Trigonal LaK3Te3 from first principles

This crystal was derived from LaAg3Te3 (R-3) by replacing Ag by K.

HSE06: hybrid DFT (VASP), gave the structure
r2SCAN: meta-GGA DFT (VASP), relaxed for itself
SevenNet-l3i5: machine-learned potential, relaxed for itself
MS2: meta-GGA DFT (VASP), at the HSE06 geometry

Computing times, on virtual CPUs of a shared AMD EPYC server
Method | k-points | One run
HSE06 (VASP) | 2×2×2 | 7.9 min on 16 CPUs
r2SCAN (VASP) | 4×4×4 | 4.1 min on 8 CPUs
MS2 (VASP) | 4×4×4 | 14 min on 4 CPUs
HLE17 (VASP) | 4×4×4 | 23 min on 4 CPUs
HSEsol (VASP) | 2×2×2 | 4.4 min on 16 CPUs
SevenNet-l3i5 | n/a | under 1 s on 1 CPU
One run is the wall time to compute the 14-atom cell from scratch, at fixed geometry with those k-points, plus any analysis of its bands, orbitals and charges, which differs between methods. Semilocal runs correct the energies, forces and stresses of HSE06 (VASP) for a coarse k-mesh, and a single run's time leaves them out.

An atom moved by 0.9 Å as the cell relaxed, so its bonds may not be those that it was built with. Spin-orbit coupling is left out of the properties listed below, though the crystal holds Te. The HSE06 k-mesh is coarse, which can put its gap about 0.05 eV off.

{"space_group": "R-3 (No. 148, hexagonal axes)", "abc_angstrom": [9.326, 9.326, 23.97], "angles": [90, 90, 120], "sites": [["K", "18f", 0.0135, 0.2744, 0.1123], ["Te", "18f", 0.0516, 0.3227, 0.2626], ["La", "6c", 0, 0, 0.3328]]}

La has 6 Te at 3.27 to 3.42 Å.

At 0 K, SevenNet-l3i5 finds no imaginary vibration at the zone centre.

Property | Method and value
Band gap (eV) | HSE06 gives 2.85, r2SCAN gives 2.47, MS2 gives 2.40
Formation energy (eV/atom) | HSE06 gives −1.338, r2SCAN gives −1.405, SevenNet-l3i5 gives −1.244
Volume per atom (Å³) | HSE06 gives 42.99, r2SCAN gives 42.98, SevenNet-l3i5 gives 43.12
Bulk modulus (GPa) | SevenNet-l3i5 gives 21
Harmonic-mean hole mass (m_e) | r2SCAN gives 1.45

In HSE06 the gap is nearly direct. HLE17 in the program VASP disagrees on the harmonic-mean hole mass, giving 2.48 m_e.